Relaxed structures: Mg4Hg3S6Se

In Mg4Hg3S6Se, every Hg atom was replaced by Be, Mn or Pb. Each began in the structure of Mg4Hg3S6Se, and the atoms and the lattice relaxed within its symmetry.

Mg4Hg3S6Se (R3m), relaxed in HSE06 (VASP):
{"group": "R3m", "cell": {"a": 4.118, "c": 70.248}, "sites": [["Hg", "3a", 0, 0, 0.4279], ["Hg", "3a", 0, 0, 0.7117], ["Hg", "3a", 0, 0, 0.8595], ["Mg", "3a", 0, 0, 0.1425], ["Mg", "3a", 0, 0, 0.2861], ["Mg", "3a", 0, 0, 0.574], ["Mg", "3a", 0, 0, 0.9984], ["S", "3a", 0, 0, 0.1076], ["S", "3a", 0, 0, 0.2513], ["S", "3a", 0, 0, 0.3915], ["S", "3a", 0, 0, 0.5392], ["S", "3a", 0, 0, 0.6752], ["S", "3a", 0, 0, 0.9635], ["Se", "3a", 0, 0, 0.8217]]}

Mg4Hg3S6Se (R3m), relaxed in vdW-DF3-opt1 (Quantum ESPRESSO):
{"group": "R3m", "cell": {"a": 4.112, "c": 70.035}, "sites": [["Hg", "3a", 0, 0, 0.1405], ["Hg", "3a", 0, 0, 0.2885], ["Hg", "3a", 0, 0, 0.5721], ["Mg", "3a", 0, 0, 0.0016], ["Mg", "3a", 0, 0, 0.4258], ["Mg", "3a", 0, 0, 0.7138], ["Mg", "3a", 0, 0, 0.8575], ["S", "3a", 0, 0, 0.0366], ["S", "3a", 0, 0, 0.325], ["S", "3a", 0, 0, 0.4607], ["S", "3a", 0, 0, 0.6085], ["S", "3a", 0, 0, 0.7488], ["S", "3a", 0, 0, 0.8924], ["Se", "3a", 0, 0, 0.1784]]}

Mg4Hg3S6Se (R3m), relaxed in LDA (SIESTA):
{"group": "R3m", "cell": {"a": 4.096, "c": 68.14}, "sites": [["Hg", "3a", 0, 0, 0.1402], ["Hg", "3a", 0, 0, 0.2874], ["Hg", "3a", 0, 0, 0.5712], ["Mg", "3a", 0, 0, 0.0003], ["Mg", "3a", 0, 0, 0.4266], ["Mg", "3a", 0, 0, 0.7135], ["Mg", "3a", 0, 0, 0.8579], ["S", "3a", 0, 0, 0.0363], ["S", "3a", 0, 0, 0.3243], ["S", "3a", 0, 0, 0.4622], ["S", "3a", 0, 0, 0.6082], ["S", "3a", 0, 0, 0.7495], ["S", "3a", 0, 0, 0.8935], ["Se", "3a", 0, 0, 0.1788]]}

Mg4Be3S6Se (R3m), relaxed in PBEsol (VASP):
{"group": "R3m", "cell": {"a": 3.746, "c": 66.321}, "sites": [["Be", "3a", 0, 0, 0.1444], ["Be", "3a", 0, 0, 0.2822], ["Be", "3a", 0, 0, 0.5749], ["Mg", "3a", 0, 0, 0.4318], ["Mg", "3a", 0, 0, 0.7134], ["Mg", "3a", 0, 0, 0.862], ["Mg", "3a", 0, 0, 0.9951], ["S", "3a", 0, 0, 0.0316], ["S", "3a", 0, 0, 0.3135], ["S", "3a", 0, 0, 0.4686], ["S", "3a", 0, 0, 0.6062], ["S", "3a", 0, 0, 0.7499], ["S", "3a", 0, 0, 0.8988], ["Se", "3a", 0, 0, 0.1776]]}

Mg4Be3S6Se (R3m), relaxed in r2SCAN (VASP):
{"group": "R3m", "cell": {"a": 3.769, "c": 66.265}, "sites": [["Be", "3a", 0, 0, 0.4251], ["Be", "3a", 0, 0, 0.7174], ["Be", "3a", 0, 0, 0.8556], ["Mg", "3a", 0, 0, 0.0047], ["Mg", "3a", 0, 0, 0.1384], ["Mg", "3a", 0, 0, 0.2866], ["Mg", "3a", 0, 0, 0.5686], ["S", "3a", 0, 0, 0.1016], ["S", "3a", 0, 0, 0.2501], ["S", "3a", 0, 0, 0.3937], ["S", "3a", 0, 0, 0.5318], ["S", "3a", 0, 0, 0.6859], ["S", "3a", 0, 0, 0.9682], ["Se", "3a", 0, 0, 0.8223]]}

Mg4Mn3S6Se (R3m), spin-polarized, relaxed in PBEsol (VASP):
{"group": "R3m", "cell": {"a": 3.999, "c": 68.069}, "sites": [["Mg", "3a", 0, 0, 0.4281], ["Mg", "3a", 0, 0, 0.7136], ["Mg", "3a", 0, 0, 0.8593], ["Mg", "3a", 0, 0, 0.9991], ["Mn", "3a", 0, 0, 0.1413], ["Mn", "3a", 0, 0, 0.2856], ["Mn", "3a", 0, 0, 0.5726], ["S", "3a", 0, 0, 0.035], ["S", "3a", 0, 0, 0.3205], ["S", "3a", 0, 0, 0.4641], ["S", "3a", 0, 0, 0.608], ["S", "3a", 0, 0, 0.7495], ["S", "3a", 0, 0, 0.8953], ["Se", "3a", 0, 0, 0.1779]]}

Mg4Mn3S6Se (R3m), spin-polarized, relaxed in r2SCAN (VASP):
{"group": "R3m", "cell": {"a": 4.024, "c": 68.741}, "sites": [["Mg", "3a", 0, 0, 0.0002], ["Mg", "3a", 0, 0, 0.1411], ["Mg", "3a", 0, 0, 0.2863], ["Mg", "3a", 0, 0, 0.5724], ["Mn", "3a", 0, 0, 0.4275], ["Mn", "3a", 0, 0, 0.7137], ["Mn", "3a", 0, 0, 0.8588], ["S", "3a", 0, 0, 0.1055], ["S", "3a", 0, 0, 0.2507], ["S", "3a", 0, 0, 0.3919], ["S", "3a", 0, 0, 0.5368], ["S", "3a", 0, 0, 0.6784], ["S", "3a", 0, 0, 0.9646], ["Se", "3a", 0, 0, 0.8219]]}

Mg4Pb3S6Se (R3m), unstable to distortion according to a learned potential, relaxed in PBEsol (VASP):
{"group": "R3m", "cell": {"a": 4.107, "c": 78.709}, "sites": [["Mg", "3a", 0, 0, 0.0083], ["Mg", "3a", 0, 0, 0.4216], ["Mg", "3a", 0, 0, 0.715], ["Mg", "3a", 0, 0, 0.8555], ["Pb", "3a", 0, 0, 0.1376], ["Pb", "3a", 0, 0, 0.2941], ["Pb", "3a", 0, 0, 0.5715], ["S", "3a", 0, 0, 0.0399], ["S", "3a", 0, 0, 0.3326], ["S", "3a", 0, 0, 0.4533], ["S", "3a", 0, 0, 0.6094], ["S", "3a", 0, 0, 0.7467], ["S", "3a", 0, 0, 0.8871], ["Se", "3a", 0, 0, 0.1775]]}

Mg4Pb3S6Se (R3m), unstable to distortion according to a learned potential, relaxed in r2SCAN (VASP):
{"group": "R3m", "cell": {"a": 4.113, "c": 79.55}, "sites": [["Mg", "3a", 0, 0, 0.1448], ["Mg", "3a", 0, 0, 0.2849], ["Mg", "3a", 0, 0, 0.5786], ["Mg", "3a", 0, 0, 0.9913], ["Pb", "3a", 0, 0, 0.4289], ["Pb", "3a", 0, 0, 0.7057], ["Pb", "3a", 0, 0, 0.8627], ["S", "3a", 0, 0, 0.1133], ["S", "3a", 0, 0, 0.2534], ["S", "3a", 0, 0, 0.3904], ["S", "3a", 0, 0, 0.5471], ["S", "3a", 0, 0, 0.6667], ["S", "3a", 0, 0, 0.9598], ["Se", "3a", 0, 0, 0.8223]]}

Mg4Pb3S6Se (R3m), unstable to distortion according to a learned potential, relaxed in vdW-DF3-opt1 (Quantum ESPRESSO):
{"group": "R3m", "cell": {"a": 4.101, "c": 78.997}, "sites": [["Mg", "3a", 0, 0, 0.0084], ["Mg", "3a", 0, 0, 0.4216], ["Mg", "3a", 0, 0, 0.715], ["Mg", "3a", 0, 0, 0.8554], ["Pb", "3a", 0, 0, 0.1376], ["Pb", "3a", 0, 0, 0.2942], ["Pb", "3a", 0, 0, 0.5715], ["S", "3a", 0, 0, 0.0399], ["S", "3a", 0, 0, 0.3328], ["S", "3a", 0, 0, 0.4531], ["S", "3a", 0, 0, 0.6094], ["S", "3a", 0, 0, 0.7466], ["S", "3a", 0, 0, 0.8869], ["Se", "3a", 0, 0, 0.1775]]}

Mg4Pb3S6Se (R3m), unstable to distortion according to a learned potential, relaxed in LDA (SIESTA):
{"group": "R3m", "cell": {"a": 4.096, "c": 78.275}, "sites": [["Mg", "3a", 0, 0, 0.1445], ["Mg", "3a", 0, 0, 0.2851], ["Mg", "3a", 0, 0, 0.5784], ["Mg", "3a", 0, 0, 0.9919], ["Pb", "3a", 0, 0, 0.4282], ["Pb", "3a", 0, 0, 0.7057], ["Pb", "3a", 0, 0, 0.8621], ["S", "3a", 0, 0, 0.1129], ["S", "3a", 0, 0, 0.2534], ["S", "3a", 0, 0, 0.3907], ["S", "3a", 0, 0, 0.5467], ["S", "3a", 0, 0, 0.6675], ["S", "3a", 0, 0, 0.9602], ["Se", "3a", 0, 0, 0.8226]]}

Mg4Mn3S6Se (R3m), held on the lattice of Mg4Hg3S6Se, spin-polarized, relaxed in HSE06 (VASP):
{"group": "R3m", "cell": {"a": 4.118, "c": 70.244}, "sites": [["Mg", "3a", 0, 0, 0], ["Mg", "3a", 0, 0, 0.1412], ["Mg", "3a", 0, 0, 0.2863], ["Mg", "3a", 0, 0, 0.5726], ["Mn", "3a", 0, 0, 0.4275], ["Mn", "3a", 0, 0, 0.7136], ["Mn", "3a", 0, 0, 0.8589], ["S", "3a", 0, 0, 0.1057], ["S", "3a", 0, 0, 0.2508], ["S", "3a", 0, 0, 0.3919], ["S", "3a", 0, 0, 0.5371], ["S", "3a", 0, 0, 0.6781], ["S", "3a", 0, 0, 0.9645], ["Se", "3a", 0, 0, 0.8217]]}

Mg4Mn3S6Se (R3m), held on the lattice of Mg4Hg3S6Se, spin-polarized, relaxed in PBEsol (VASP):
{"group": "R3m", "cell": {"a": 4.107, "c": 69.793}, "sites": [["Mg", "3a", 0, 0, 0.001], ["Mg", "3a", 0, 0, 0.1408], ["Mg", "3a", 0, 0, 0.2864], ["Mg", "3a", 0, 0, 0.5719], ["Mn", "3a", 0, 0, 0.4273], ["Mn", "3a", 0, 0, 0.7144], ["Mn", "3a", 0, 0, 0.8585], ["S", "3a", 0, 0, 0.1047], ["S", "3a", 0, 0, 0.2505], ["S", "3a", 0, 0, 0.3921], ["S", "3a", 0, 0, 0.5359], ["S", "3a", 0, 0, 0.6796], ["S", "3a", 0, 0, 0.9651], ["Se", "3a", 0, 0, 0.8219]]}

Mg4Mn3S6Se (R3m), held on the lattice of Mg4Hg3S6Se, spin-polarized, relaxed in r2SCAN (VASP):
{"group": "R3m", "cell": {"a": 4.118, "c": 70.285}, "sites": [["Mg", "3a", 0, 0, 0.4276], ["Mg", "3a", 0, 0, 0.7137], ["Mg", "3a", 0, 0, 0.8588], ["Mg", "3a", 0, 0, 0.9997], ["Mn", "3a", 0, 0, 0.1412], ["Mn", "3a", 0, 0, 0.2863], ["Mn", "3a", 0, 0, 0.5726], ["S", "3a", 0, 0, 0.0353], ["S", "3a", 0, 0, 0.3215], ["S", "3a", 0, 0, 0.4632], ["S", "3a", 0, 0, 0.6081], ["S", "3a", 0, 0, 0.7493], ["S", "3a", 0, 0, 0.8945], ["Se", "3a", 0, 0, 0.1782]]}
